Relaxed structures: CuRhF6

The Cu and Rh atoms of CuRhF6 were arranged in different patterns on the sites that they share. All patterns used one cell of 24 atoms with 6 of these sites, and the atoms and the lattice relaxed.

CuRhF6 (R-3), spin-polarized, relaxed in r2SCAN (VASP):
{"group": "R-3", "cell": {"a": 4.848, "c": 13.495}, "sites": [["Cu", "3a", 0, 0, 0], ["F", "18f", 0.0002, 0.3463, 0.7502], ["Rh", "3b", 0, 0, 0.5]]}

CuRhF6 (R-3), spin-polarized, relaxed in PBEsol (GPAW):
{"group": "R-3", "cell": {"a": 4.9, "c": 13.609}, "sites": [["Cu", "3a", 0, 0, 0], ["F", "18f", 0.0053, 0.3503, 0.2486], ["Rh", "3b", 0, 0, 0.5]]}

CuRhF6 (P-3), spin-polarized, relaxed in PBEsol (GPAW) (doubtful):
{"group": "P-3", "cell": {"a": 4.923, "c": 13.434}, "sites": [["Cu", "1b", 0, 0, 0.5], ["Cu", "2d", "1/3", "2/3", 0.3385], ["F", "6g", 0.0002, 0.35, 0.2497], ["F", "6g", 0.006, 0.3341, 0.9162], ["F", "6g", 0.0355, 0.7071, 0.4172], ["Rh", "1a", 0, 0, 0], ["Rh", "2d", "1/3", "2/3", 0.8299]]}
